Relaxed structures: MoN

In MoN, a fraction x of the Mo atoms was replaced by Ta. Every composition used one cell of 6 atoms with 3 of these sites, and the atoms and the lattice relaxed.

TaMo2N3 (R32), relaxed in OFR2 (VASP):
{"group": "R32", "cell": {"a": 5.006, "c": 8.533}, "sites": [["Mo", "6c", 0, 0, 0.3342], ["N", "9e", 0, 0.3366, 0.5], ["Ta", "3a", 0, 0, 0]]}

TaMo2N3 (R32), relaxed in r2SCAN+rVV10 (VASP):
{"group": "R32", "cell": {"a": 5.011, "c": 8.535}, "sites": [["Mo", "6c", 0, 0, 0.3342], ["N", "9e", 0, 0.3372, 0.5], ["Ta", "3a", 0, 0, 0]]}

TaMo2N3 (R32), relaxed in HSE12s (our DFT code):
{"group": "R32", "cell": {"a": 4.975, "c": 8.447}, "sites": [["Mo", "6c", 0, 0, 0.3337], ["N", "9e", 0, 0.3372, 0.5], ["Ta", "3a", 0, 0, 0]]}

Ta2MoN3 (R32), relaxed in HSE06 (our DFT code):
{"group": "R32", "cell": {"a": 5.043, "c": 8.51}, "sites": [["Mo", "3a", 0, 0, 0], ["N", "9e", 0, 0.3287, 0.5], ["Ta", "6c", 0, 0, 0.3319]]}

Ta2MoN3 (R32), relaxed in HSE12s (our DFT code):
{"group": "R32", "cell": {"a": 5.033, "c": 8.488}, "sites": [["Mo", "3a", 0, 0, 0], ["N", "9e", 0, 0.3284, 0.5], ["Ta", "6c", 0, 0, 0.3318]]}

TaN (P-6m2), relaxed in OFR2 (VASP):
{"group": "P-6m2", "cell": {"a": 2.934, "c": 2.884}, "sites": [["N", "1d", "1/3", "2/3", 0.5], ["Ta", "1a", 0, 0, 0]]}

TaN (P-6m2), relaxed in HSE12s (our DFT code):
{"group": "P-6m2", "cell": {"a": 2.922, "c": 2.869}, "sites": [["N", "1d", "1/3", "2/3", 0.5], ["Ta", "1a", 0, 0, 0]]}
